Relaxed structures: CaGeO3

Biaxial strain was applied to CaGeO3 in the (100) plane. Positive strain is tensile. The atoms and the rest of the lattice relaxed, so that the only stress is the imposed one.

CaGeO3 (Pnma), -0.75% biaxial strain in the (100) plane, relaxed in r2SCAN:
{"group": "Pnma", "cell": {"a": 5.314, "b": 7.393, "c": 5.222}, "sites": [["Ca", "4c", 0.0378, 0.25, 0.4918], ["Ge", "4a", 0, 0, 0], ["O", "4c", 0.0126, 0.75, 0.0685], ["O", "8d", 0.2142, 0.5356, 0.7133]]}

CaGeO3 (Pnma), -0.75% biaxial strain in the (100) plane, relaxed in PBEsol:
{"group": "Pnma", "cell": {"a": 5.335, "b": 7.398, "c": 5.22}, "sites": [["Ca", "4c", 0.0438, 0.25, 0.49], ["Ge", "4a", 0, 0, 0], ["O", "4c", 0.0159, 0.75, 0.0747], ["O", "8d", 0.2111, 0.5388, 0.7098]]}

CaGeO3 (Pnma), -0.75% biaxial strain in the (100) plane, relaxed in r2SCAN+D3(BJ):
{"group": "Pnma", "cell": {"a": 5.296, "b": 7.37, "c": 5.206}, "sites": [["Ca", "4c", 0.0378, 0.25, 0.4918], ["Ge", "4a", 0, 0, 0], ["O", "4c", 0.0122, 0.75, 0.0686], ["O", "8d", 0.214, 0.5356, 0.7131]]}

CaGeO3 (Pnma), -1.5% biaxial strain in the (100) plane, relaxed in r2SCAN:
{"group": "Pnma", "cell": {"a": 5.344, "b": 7.337, "c": 5.182}, "sites": [["Ca", "4c", 0.0409, 0.25, 0.4906], ["Ge", "4a", 0, 0, 0], ["O", "4c", 0.0134, 0.75, 0.0694], ["O", "8d", 0.2136, 0.5361, 0.7125]]}

CaGeO3 (Pnma), -1.5% biaxial strain in the (100) plane, relaxed in PBEsol:
{"group": "Pnma", "cell": {"a": 5.365, "b": 7.342, "c": 5.181}, "sites": [["Ca", "4c", 0.0468, 0.25, 0.4887], ["Ge", "4a", 0, 0, 0], ["O", "4c", 0.0167, 0.75, 0.0756], ["O", "8d", 0.2105, 0.5392, 0.709]]}

CaGeO3 (Pnma), -1.5% biaxial strain in the (100) plane, relaxed in r2SCAN+D3(BJ):
{"group": "Pnma", "cell": {"a": 5.326, "b": 7.315, "c": 5.166}, "sites": [["Ca", "4c", 0.0409, 0.25, 0.4906], ["Ge", "4a", 0, 0, 0], ["O", "4c", 0.0131, 0.75, 0.0696], ["O", "8d", 0.2135, 0.5361, 0.7123]]}

CaGeO3 (Pnma), -2.25% biaxial strain in the (100) plane, relaxed in r2SCAN:
{"group": "Pnma", "cell": {"a": 5.374, "b": 7.281, "c": 5.143}, "sites": [["Ca", "4c", 0.0441, 0.25, 0.4893], ["Ge", "4a", 0, 0, 0], ["O", "4c", 0.0144, 0.75, 0.0704], ["O", "8d", 0.2128, 0.5365, 0.7114]]}

CaGeO3 (Pnma), -2.25% biaxial strain in the (100) plane, relaxed in PBEsol:
{"group": "Pnma", "cell": {"a": 5.397, "b": 7.286, "c": 5.141}, "sites": [["Ca", "4c", 0.05, 0.25, 0.4874], ["Ge", "4a", 0, 0, 0], ["O", "4c", 0.0176, 0.75, 0.0766], ["O", "8d", 0.2097, 0.5395, 0.7079]]}

CaGeO3 (Pnma), -2.25% biaxial strain in the (100) plane, relaxed in r2SCAN+D3(BJ):
{"group": "Pnma", "cell": {"a": 5.357, "b": 7.259, "c": 5.127}, "sites": [["Ca", "4c", 0.0441, 0.25, 0.4893], ["Ge", "4a", 0, 0, 0], ["O", "4c", 0.0141, 0.75, 0.0706], ["O", "8d", 0.2127, 0.5366, 0.7111]]}

CaGeO3 (Pnma), -2.25% biaxial strain in the (100) plane, other dimensions held, relaxed in r2SCAN:
{"group": "Pnma", "cell": {"a": 5.285, "b": 7.281, "c": 5.143}, "sites": [["Ca", "4c", 0.04, 0.25, 0.4909], ["Ge", "4a", 0, 0, 0], ["O", "4c", 0.0124, 0.75, 0.0696], ["O", "8d", 0.2134, 0.5361, 0.7122]]}

CaGeO3 (Pnma), -2.25% biaxial strain in the (100) plane, other dimensions held, relaxed in PBEsol:
{"group": "Pnma", "cell": {"a": 5.304, "b": 7.286, "c": 5.141}, "sites": [["Ca", "4c", 0.0459, 0.25, 0.489], ["Ge", "4a", 0, 0, 0], ["O", "4c", 0.0155, 0.75, 0.0757], ["O", "8d", 0.2104, 0.5391, 0.7086]]}

CaGeO3 (Pnma), -2.25% biaxial strain in the (100) plane, other dimensions held, relaxed in r2SCAN+D3(BJ):
{"group": "Pnma", "cell": {"a": 5.268, "b": 7.259, "c": 5.127}, "sites": [["Ca", "4c", 0.04, 0.25, 0.4909], ["Ge", "4a", 0, 0, 0], ["O", "4c", 0.0121, 0.75, 0.0697], ["O", "8d", 0.2132, 0.5361, 0.7119]]}
